Relaxed structures: HgZnSSe

In HgZnSSe, every Hg atom was replaced by Mg, Cd or Pb. Each began in the structure of HgZnSSe, and the atoms and the lattice relaxed within its symmetry.

PbZnSSe (P3m1), unstable to distortion according to a learned potential, relaxed in PBEsol (VASP):
{"group": "P3m1", "cell": {"a": 3.902, "c": 8.167}, "sites": [["Pb", "1b", "1/3", "2/3", 0.4857], ["S", "1b", "1/3", "2/3", 0.0716], ["Se", "1c", "2/3", "1/3", 0.687], ["Zn", "1c", "2/3", "1/3", 0.0058]]}
